Trigonal Ga2Al3BN6 from first principles

This crystal was modelled from In2Al3BN6 (P3m1; itself made from AlN by substitution) by replacing In by Ga.

The geometry is from PBE (ABINIT, 39 Ha cutoff) under symmetry constraints. Single-point runs followed with r2SCAN (VASP) and optB88-vdW (VASP). Values from the machine-learned potential MACE-MPA-0 follow a separate relaxation.

Computing times, on virtual CPUs of a shared server
Method | k-points | One run
PBE (ABINIT) | 9×9×2 | 1.9 min on 12 CPUs
optB88-vdW (VASP) | 9×9×2 | not given
r2SCAN (VASP) | 9×9×2 | not given
MACE-MPA-0 | n/a | under 1 s on 1 CPU
One run is the wall time to compute the 12-atom cell from scratch, at fixed geometry with those k-points, plus any analysis of its bands, orbitals and charges, which differs between methods.

A machine-learned potential finds that this structure, once disturbed, distorts and gains at least 76 meV per atom.

The crystal is trigonal (P3m1). Its primitive cell in extended XYZ format, in Å:
12
Lattice="3.0779 0 0 -1.5389 2.6655 0 0 0 15.0322" pbc="T T T"
B 0 1.777 10.156
N 1.539 0.889 4.395
N 0 1.777 1.855
N 1.539 0.889 9.644
N 0 1.777 6.929
N 1.539 0.889 14.357
N 0 1.777 11.678
Al 1.539 0.889 2.504
Al 0 1.777 5.042
Al 0 1.777 14.996
Ga 1.539 0.889 7.667
Ga 1.539 0.889 12.394

Al has 4 N at 1.89 Å; Ga has 4 N at 1.92 to 1.98 Å; B has 4 N at 1.52 to 1.85 Å.

Property | Method and value
Band gap (eV) | r2SCAN gives 3.25, optB88-vdW gives 2.89
Volume per atom (Å³) | PBE gives 10.28, MACE-MPA-0 gives 10.24
Harmonic-mean electron mass (m_e) | r2SCAN gives 0.292, optB88-vdW gives 0.297
Harmonic-mean hole mass (m_e) | r2SCAN gives 0.68, optB88-vdW gives 0.69

At 0 K, MACE-MPA-0 finds it unstable against strain.